La2Ru4ZnSn3 (P-4m2)

La2Ru4ZnSn3 was derived from La2Rh4ZnGe3 (P-4m2) by replacing Rh by Ru, then replacing Ge by Sn.

How was it computed?
We optimised the atoms and lattice with plane-wave r2SCAN in our DFT code, keeping the symmetry. We then ran the hybrid HSE06 (our DFT code) on the result. For comparison we relaxed it with PBEsol (our DFT code).

Computing times, on virtual CPUs of a shared Intel Xeon server
Method | k-points | One run
r2SCAN (our DFT code) | 7×7×3 | 2 min on 1 CPU
r2SCAN (VASP) | 7×7×3 | not given
PBEsol (our DFT code) | 7×7×3 | 59 s on 1 CPU
MS1 (VASP) | 7×7×3 | not given
r2SCAN+SOC (our DFT code) | 7×7×3 | 2.2 min on 2 CPUs
HSE06 (our DFT code) | 7×7×3 | 2.5 min on 6 CPUs
HSE12s+SOC (our DFT code) | 7×7×3 | 9.7 min on 16 CPUs
One run is the wall time to compute the 10-atom cell from scratch, at fixed geometry with those k-points, plus any analysis of its bands, orbitals and charges, which differs between methods.

A machine-learned potential finds that this structure, once disturbed, distorts and gains at least 37 meV per atom. HSE06 tends to make a metal's bands too wide and its moments too large, so a GGA is often nearer to measurement. The density of states is a broadened average over interpolated bands, and can be 20% or more from the value at the Fermi level itself.

Where are the atoms?
The crystal is tetragonal (P-4m2). Its primitive cell in JSON:
{"lattice_angstrom": [[4.5743, 0.0, 0.0], [0.0, 4.5743, 0.0], [0.0, 0.0, 10.1812]], "species": ["Zn", "Sn", "Sn", "Sn", "Ru", "Ru", "Ru", "Ru", "La", "La"], "fractional": [[0.5, 0.5, 0.5], [0.0, 0.0, 0.5], [0.0, 0.5, 0.8723], [0.5, 0.0, 0.1277], [0.0, 0.0, 0.0], [0.5, 0.5, 0.0], [0.0, 0.5, 0.6163], [0.5, 0.0, 0.3837], [0.0, 0.5, 0.2336], [0.5, 0.0, 0.7664]]}

What does the calculation predict?
Property | r2SCAN | HSE06 | PBEsol
Formation energy (eV/atom) | −0.325 | n/a | −0.256
Volume per atom (Å³) | 21.30 | n/a | 20.81
Density of states at E_F (states/eV per atom) | 0.44 | 0.32 | 0.50
Highest phonon at Γ (cm⁻¹) | n/a | n/a | 243

It has no band gap in r2SCAN. It has none in HSE06 or HSE12s+SOC either.

What is known of its stability?
At 0 K, PBEsol finds it unstable, with imaginary vibration at the zone centre (down to 51i cm⁻¹).